Relaxed structures: GaAlP2

One point defect at a time was put into GaAlP2: Ga-on-P antisite (next to 3 Al and 1 Ga); Al-on-P antisite (next to 1 Al and 3 Ga); Ga interstitial. The perfect cell has 28 atoms. Its lattice was held, and the atoms relaxed.

A neutral Ga-on-P antisite (next to 3 Al and 1 Ga) in GaAlP2 (R3m), 28-atom cell, spin-polarized, relaxed in PBEsol (VASP):
{"group": "R3", "cell": {"a": 10.205, "c": 18.895}, "sites": [["Al", "3a", 0, 0, 0.8575], ["Al", "9b", 0.048, 0.8078, 0.5249], ["Al", "9b", 0.1355, 0.4189, 0.8527], ["Ga", "3a", 0, 0, 0.2362], ["Ga", "3a", 0, 0, 0.3608], ["Ga", "9b", 0.0495, 0.8091, 0.0247], ["Ga", "9b", 0.1451, 0.4278, 0.3564], ["P", "3a", 0, 0, 0.7318], ["P", "9b", 0.0479, 0.8102, 0.9002], ["P", "9b", 0.0483, 0.8086, 0.4012], ["P", "9b", 0.1417, 0.4259, 0.7292], ["P", "9b", 0.1439, 0.4291, 0.2319]]}

A neutral Al-on-P antisite (next to 1 Al and 3 Ga) in GaAlP2 (R3m), 28-atom cell, spin-polarized, relaxed in PBEsol (VASP):
{"group": "R3", "cell": {"a": 10.205, "c": 18.895}, "sites": [["Al", "3a", 0, 0, 0.5863], ["Al", "3a", 0, 0, 0.7239], ["Al", "9b", 0.0483, 0.8114, 0.3814], ["Al", "9b", 0.1433, 0.4298, 0.713], ["Ga", "3a", 0, 0, 0.2136], ["Ga", "9b", 0.0435, 0.8056, 0.8811], ["Ga", "9b", 0.1342, "5/12", 0.2138], ["P", "3a", 0, 0, 0.0891], ["P", "9b", 0.0448, 0.8106, 0.2564], ["P", "9b", 0.0484, 0.8068, 0.7564], ["P", "9b", 0.1418, 0.4263, 0.0888], ["P", "9b", 0.1424, 0.433, 0.5881]]}

A neutral Ga interstitial in GaAlP2 (R3m), 28-atom cell, relaxed in PBEsol (VASP):
{"group": "R3", "cell": {"a": 10.205, "c": 18.895}, "sites": [["Al", "3a", 0, 0, 0.9995], ["Al", "9b", 0.0478, 0.8085, 0.6668], ["Al", "9b", 0.1391, 0.4245, 0.0022], ["Ga", "3a", 0, 0, 0.2505], ["Ga", "3a", 0, 0, 0.5072], ["Ga", "9b", 0.0514, 0.8056, 0.1644], ["Ga", "9b", 0.1538, 0.4309, 0.4972], ["P", "3a", 0, 0, 0.3824], ["P", "3a", 0, 0, 0.8748], ["P", "9b", 0.0468, 0.8102, 0.0411], ["P", "9b", 0.0485, 0.8093, 0.5429], ["P", "9b", 0.1359, 0.4177, 0.8736], ["P", "9b", 0.1451, 0.4307, 0.3737]]}
